Relaxed structures: ThTi2O6

In ThTi2O6, every Ti atom was replaced by Zr or Hf. Each began in the structure of ThTi2O6, and the atoms and the lattice relaxed within its symmetry.

ThZr2O6 (C2/m), relaxed in PBEsol:
{"group": "C2/m", "cell": {"a": 10.662, "b": 3.931, "c": 7.207, "beta": 120.6}, "sites": [["O", "4i", 0.0221, 0, 0.6948], ["O", "4i", 0.1423, 0.5, 0.0872], ["O", "4i", 0.2385, 0.5, 0.6128], ["Th", "2a", 0, 0, 0], ["Zr", "4i", 0.1784, 0, 0.6167]]}

ThHf2O6 (C2/m), relaxed in PBEsol:
{"group": "C2/m", "cell": {"a": 10.569, "b": 3.922, "c": 7.206, "beta": 120.32}, "sites": [["Hf", "4i", 0.1776, 0, 0.6137], ["O", "4i", 0.0215, 0, 0.694], ["O", "4i", 0.1437, 0.5, 0.0914], ["O", "4i", 0.2342, 0.5, 0.6078], ["Th", "2a", 0, 0, 0]]}

ThZr2O6 (C2/m), held on the lattice of ThTi2O6, relaxed in r2SCAN:
{"group": "C2/m", "cell": {"a": 9.852, "b": 3.823, "c": 7.05, "beta": 119.07}, "sites": [["O", "4i", 0.0116, 0, 0.6878], ["O", "4i", 0.15, 0.5, 0.0619], ["O", "4i", 0.2403, 0.5, 0.6214], ["Th", "2a", 0, 0, 0], ["Zr", "4i", 0.1828, 0, 0.6277]]}

ThZr2O6 (C2/m), held on the lattice of ThTi2O6, relaxed in PBEsol:
{"group": "C2/m", "cell": {"a": 9.852, "b": 3.809, "c": 7.014, "beta": 119.75}, "sites": [["O", "4i", 0.0132, 0, 0.6891], ["O", "4i", 0.1485, 0.5, 0.0588], ["O", "4i", 0.2432, 0.5, 0.6239], ["Th", "2a", 0, 0, 0], ["Zr", "4i", 0.1832, 0, 0.6276]]}
